Computed properties of Zn5In (R32)

This crystal was derived from Zn5Sn (R32; itself made from Au5Sn by substitution) by replacing Sn by In.

Structure relaxed by PBE in the program VASP. Relaxed separately: the machine-learned potential PET-OMAD-S.

Computing times, on virtual CPUs of a shared server
Method | k-points | One run
PBE (VASP) | 9×9×9 | 4.2 min on 2 CPUs
PET-OMAD-S | n/a | under 1 s on 1 CPU
One run is the wall time to compute the 6-atom cell from scratch, at fixed geometry with those k-points, plus any analysis of its bands, orbitals and charges, which differs between methods.

The density of states is a broadened average over interpolated bands, and can be 20% or more from the value at the Fermi level itself.

The crystal is trigonal (R32). Its primitive cell in extended XYZ format, in Å:
6
Lattice="2.317 1.3377 5.7734 -2.317 1.3377 5.7734 0 -2.6754 5.7734" pbc="T T T"
Zn 0 0 12.168
Zn 0.759 -1.315 8.66
Zn 0.759 1.315 8.66
Zn -1.518 0 8.66
Zn 0 0 5.152
In 0 0 0

At 0 K, PET-OMAD-S finds no imaginary vibration in a supercell of 48 atoms. In PBE it is unstable against its elements.

Property | PBE | PET-OMAD-S
Formation energy (eV/atom) | 0.076 | 0.070
Volume per atom (Å³) | 17.89 | 16.60
Bulk modulus (GPa) | n/a | 66
Density of states at E_F (states/eV per atom) | 0.24 | n/a

It has no band gap in PBE, and the states at the Fermi level are mainly Zn p and Zn s.